Relaxed structures: Ti3ZnN

In Ti3ZnN, one N atom in 6 was replaced by O or As. All runs used one cell of 30 atoms, in which the atoms and the lattice relaxed.

Ti3ZnN (P63/mmc), relaxed in HSE06:
{"group": "P6_3/mmc", "cell": {"a": 5.68, "c": 4.854}, "sites": [["N", "2a", 0, 0, 0], ["Ti", "6h", 0.167, 0.3341, 0.25], ["Zn", "2d", "1/3", "2/3", 0.75]]}

O substituting for N in Ti3ZnN (P63/mmc), 1 in 6, relaxed in r2SCAN:
{"group": "R-3", "cell": {"a": 9.845, "c": 14.613}, "sites": [["N", "3a", 0, 0, 0], ["N", "6c", 0, 0, 0.1673], ["N", "6c", 0, 0, 0.3348], ["O", "3b", 0, 0, 0.5], ["Ti", "18f", 0.0002, 0.8307, 0.416], ["Ti", "18f", 0.0002, 0.8327, 0.7493], ["Ti", "18f", 0.0003, 0.1675, 0.9164], ["Zn", "18f", 0.0001, 0.3335, 0.7502]]}

O substituting for N in Ti3ZnN (P63/mmc), 1 in 6, relaxed in PBEsol:
{"group": "R-3", "cell": {"a": 9.783, "c": 14.478}, "sites": [["N", "3a", 0, 0, 0], ["N", "6c", 0, 0, 0.1672], ["N", "6c", 0, 0, 0.3346], ["O", "3b", 0, 0, 0.5], ["Ti", "18f", 0.0001, 0.8311, 0.4161], ["Ti", "18f", 0.0001, 0.8327, 0.7494], ["Ti", "18f", 0.0002, 0.1674, 0.9165], ["Zn", "18f", 0, 0.6668, 0.9165]]}

O substituting for N in Ti3ZnN (P63/mmc), 1 in 6, relaxed in HSE06:
{"group": "R-3", "cell": {"a": 9.841, "c": 14.548}, "sites": [["N", "3a", 0, 0, 0], ["N", "6c", 0, 0, 0.1674], ["N", "6c", 0, 0, 0.3349], ["O", "3b", 0, 0, 0.5], ["Ti", "18f", 0.0002, 0.8312, 0.416], ["Ti", "18f", 0.0003, 0.8333, 0.7492], ["Ti", "18f", 0.0004, 0.167, 0.9164], ["Zn", "18f", 0.0001, 0.3336, 0.7501]]}

As substituting for N in Ti3ZnN (P63/mmc), 1 in 6, relaxed in r2SCAN:
{"group": "R-3", "cell": {"a": 9.942, "c": 15.096}, "sites": [["As", "3b", 0, 0, 0.5], ["N", "3a", 0, 0, 0], ["N", "6c", 0, 0, 0.1626], ["N", "6c", 0, 0, 0.3263], ["Ti", "18f", 0.0035, 0.821, 0.3976], ["Ti", "18f", 0.0047, 0.8371, 0.7556], ["Ti", "18f", 0.0061, 0.1691, 0.9185], ["Zn", "18f", 0.0023, 0.6634, 0.2453]]}

As substituting for N in Ti3ZnN (P63/mmc), 1 in 6, relaxed in PBEsol:
{"group": "R-3", "cell": {"a": 9.879, "c": 14.934}, "sites": [["As", "3b", 0, 0, 0.5], ["N", "3a", 0, 0, 0], ["N", "6c", 0, 0, 0.1627], ["N", "6c", 0, 0, 0.3269], ["Ti", "18f", 0.0034, 0.8205, 0.3974], ["Ti", "18f", 0.0044, 0.8373, 0.7554], ["Ti", "18f", 0.0062, 0.169, 0.9184], ["Zn", "18f", 0.0027, 0.6633, 0.2447]]}

As substituting for N in Ti3ZnN (P63/mmc), 1 in 6, relaxed in HSE06:
{"group": "R-3", "cell": {"a": 9.937, "c": 15.031}, "sites": [["As", "3b", 0, 0, 0.5], ["N", "3a", 0, 0, 0], ["N", "6c", 0, 0, 0.1628], ["N", "6c", 0, 0, 0.3264], ["Ti", "18f", 0.0035, 0.8218, 0.3974], ["Ti", "18f", 0.0047, 0.8376, 0.7554], ["Ti", "18f", 0.0056, 0.1683, 0.9183], ["Zn", "18f", 0.0028, 0.6633, 0.2449]]}
